Relaxed structures: Nb8AgAu23

A second Ag atom was put on Au sites at different distances from the first, in Ag-doped NbAu3. All runs used one cell of 32 atoms, in which the atoms and the lattice relaxed.

Nb8AgAu23 (I4mm), relaxed in r2SCAN:
{"group": "I4mm", "cell": {"a": 8.228, "c": 16.524}, "sites": [["Ag", "2a", 0, 0, 0.1283], ["Au", "2a", 0, 0, 0.3777], ["Au", "2a", 0, 0, 0.6222], ["Au", "2a", 0, 0, 0.8769], ["Au", "4b", 0, 0.5, 0.1216], ["Au", "4b", 0, 0.5, 0.378], ["Au", "8c", 0.2482, 0.2482, 0.1219], ["Au", "8c", 0.25, 0.25, 0.8778], ["Au", "8d", 0, 0.2499, 0.7494], ["Au", "8d", 0, 0.251, 0.2504], ["Nb", "8d", 0, 0.2495, 0.5], ["Nb", "8d", 0, 0.2495, 0.9995]]}

Nb8AgAu23 (I4mm), relaxed in PBEsol:
{"group": "I4mm", "cell": {"a": 8.145, "c": 16.382}, "sites": [["Ag", "2a", 0, 0, 0.1275], ["Au", "2a", 0, 0, 0.3774], ["Au", "2a", 0, 0, 0.6226], ["Au", "2a", 0, 0, 0.8769], ["Au", "4b", 0, 0.5, 0.1221], ["Au", "4b", 0, 0.5, 0.3775], ["Au", "8c", 0.2485, 0.2485, 0.1222], ["Au", "8c", 0.25, 0.25, 0.3775], ["Au", "8d", 0, 0.2499, 0.7495], ["Au", "8d", 0, 0.2507, 0.2502], ["Nb", "8d", 0, 0.2496, 0.5001], ["Nb", "8d", 0, 0.2499, 0.9995]]}

Nb4AgAu11 (Fmm2), close pair, relaxed in r2SCAN:
{"group": "Fmm2", "cell": {"a": 11.613, "b": 11.618, "c": 16.575}, "sites": [["Ag", "8c", 0, 0.1236, 0.9971], ["Au", "8c", 0, 0.125, 0.2482], ["Au", "8c", 0, 0.125, 0.7474], ["Au", "8c", 0, 0.1267, 0.503], ["Au", "8d", 0.1249, 0, 0.3762], ["Au", "8d", 0.1259, 0, 0.8742], ["Au", "16e", 0.1255, 0.2495, 0.3752], ["Au", "16e", 0.2481, 0.1249, 0.0037], ["Au", "16e", 0.2499, 0.125, 0.2471], ["Nb", "8d", 0.1244, 0, 0.6249], ["Nb", "8d", 0.1245, 0, 0.1261], ["Nb", "16e", 0.1245, 0.2499, 0.6255]]}

Nb4AgAu11 (Fmm2), close pair, relaxed in PBEsol:
{"group": "Fmm2", "cell": {"a": 11.498, "b": 11.502, "c": 16.424}, "sites": [["Ag", "8c", 0, 0.1239, 0.9978], ["Au", "8c", 0, 0.125, 0.7476], ["Au", "8c", 0, 0.125, 0.2482], ["Au", "8c", 0, 0.1264, 0.5027], ["Au", "8d", 0.1249, 0, 0.3759], ["Au", "8d", 0.1257, 0, 0.8745], ["Au", "16e", 0.1253, 0.2496, 0.3752], ["Au", "16e", 0.2485, 0.125, 0.0032], ["Au", "16e", 0.25, 0.125, 0.7475], ["Nb", "8d", 0.1246, 0, 0.6249], ["Nb", "8d", 0.1249, 0, 0.1259], ["Nb", "16e", 0.1247, 0.2499, 0.6254]]}

Nb4AgAu11 (Amm2), middle pair, relaxed in r2SCAN:
{"group": "Amm2", "cell": {"a": 4.105, "b": 8.21, "c": 16.585}, "sites": [["Ag", "2b", 0.5, 0, 0.8722], ["Au", "2a", 0, 0, 0.2513], ["Au", "2a", 0, 0, 0.7492], ["Au", "2b", 0.5, 0, 0.123], ["Au", "2b", 0.5, 0, 0.3783], ["Au", "2b", 0.5, 0, 0.6222], ["Au", "4d", 0, 0.2463, 0.8784], ["Au", "4d", 0, 0.25, 0.6223], ["Au", "4e", 0.5, 0.2489, 0.2502], ["Nb", "2a", 0, 0, 0.0012], ["Nb", "2a", 0, 0, 0.4999], ["Nb", "4e", 0.5, 0.2499, 0.0005]]}

Nb4AgAu11 (Amm2), middle pair, relaxed in PBEsol:
{"group": "Amm2", "cell": {"a": 4.065, "b": 8.131, "c": 16.426}, "sites": [["Ag", "2b", 0.5, 0, 0.8727], ["Au", "2a", 0, 0, 0.2509], ["Au", "2a", 0, 0, 0.7495], ["Au", "2b", 0.5, 0, 0.1232], ["Au", "2b", 0.5, 0, 0.3778], ["Au", "2b", 0.5, 0, 0.6226], ["Au", "4d", 0, 0.2471, 0.8782], ["Au", "4d", 0, 0.2499, 0.6225], ["Au", "4e", 0.5, 0.2493, 0.2502], ["Nb", "2a", 0, 0, 0.001], ["Nb", "2a", 0, 0, 0.4999], ["Nb", "4e", 0.5, 0.2499, 0.5003]]}

Nb4AgAu11 (Cm), far pair, relaxed in r2SCAN:
{"group": "Cm", "cell": {"a": 18.456, "b": 8.224, "c": 8.226, "beta": 116.45}, "sites": [["Ag", "2a", 0.3783, 0.5, 0.1284], ["Ag", "2a", 0.4994, 0, 0.9994], ["Au", "2a", 0.0004, 0, 0.9993], ["Au", "2a", 0.0004, 0, 0.5017], ["Au", "2a", 0.1267, 0.5, 0.8767], ["Au", "2a", 0.1277, 0.5, 0.3778], ["Au", "2a", 0.1277, 0, 0.3779], ["Au", "2a", 0.128, 0, 0.8779], ["Au", "2a", 0.3716, 0.5, 0.6214], ["Au", "2a", 0.3719, 0, 0.1218], ["Au", "2a", 0.3724, 0, 0.6224], ["Au", "2a", 0.4994, 0, 0.4995], ["Au", "4b", 0.0004, 0.252, 0.2494], ["Au", "4b", 0.1275, 0.25, 0.1275], ["Au", "4b", 0.1278, 0.2499, 0.6279], ["Au", "4b", 0.3719, 0.252, 0.37], ["Au", "4b", 0.3721, 0.2519, 0.8738], ["Au", "4b", 0.4994, 0.2488, 0.7504], ["Nb", "2a", 0.249, 0.5, 0.2485], ["Nb", "2a", 0.2495, 0.5, 0.7499], ["Nb", "2a", 0.25, 0, 0.2505], ["Nb", "2a", 0.2505, 0, 0.75], ["Nb", "4b", 0.2495, 0.2505, 0.9995], ["Nb", "4b", 0.25, 0.2495, 0.5]]}

Nb4AgAu11 (Cm), far pair, relaxed in PBEsol:
{"group": "Cm", "cell": {"a": 18.293, "b": 8.14, "c": 8.142, "beta": 116.42}, "sites": [["Ag", "2a", 0.3776, 0.5, 0.1276], ["Ag", "2a", 0.4996, 0, 0.9995], ["Au", "2a", 0.0002, 0, 0.9995], ["Au", "2a", 0.0003, 0, 0.5011], ["Au", "2a", 0.1267, 0.5, 0.8767], ["Au", "2a", 0.1272, 0.5, 0.3773], ["Au", "2a", 0.1274, 0, 0.3775], ["Au", "2a", 0.1275, 0, 0.8774], ["Au", "2a", 0.3721, 0.5, 0.6219], ["Au", "2a", 0.3724, 0, 0.1223], ["Au", "2a", 0.3728, 0, 0.6228], ["Au", "2a", 0.4996, 0, 0.4996], ["Au", "4b", 0.0002, 0.2515, 0.2494], ["Au", "4b", 0.1273, 0.2499, 0.1274], ["Au", "4b", 0.1276, 0.2498, 0.6275], ["Au", "4b", 0.3721, 0.2516, 0.3707], ["Au", "4b", 0.3724, 0.2515, 0.8737], ["Au", "4b", 0.4995, 0.249, 0.7505], ["Nb", "2a", 0.2492, 0.5, 0.2491], ["Nb", "2a", 0.2495, 0.5, 0.7496], ["Nb", "2a", 0.2501, 0, 0.2504], ["Nb", "2a", 0.2505, 0, 0.7501], ["Nb", "4b", 0.2496, 0.2501, 0.9996], ["Nb", "4b", 0.2501, 0.2497, 0.5]]}
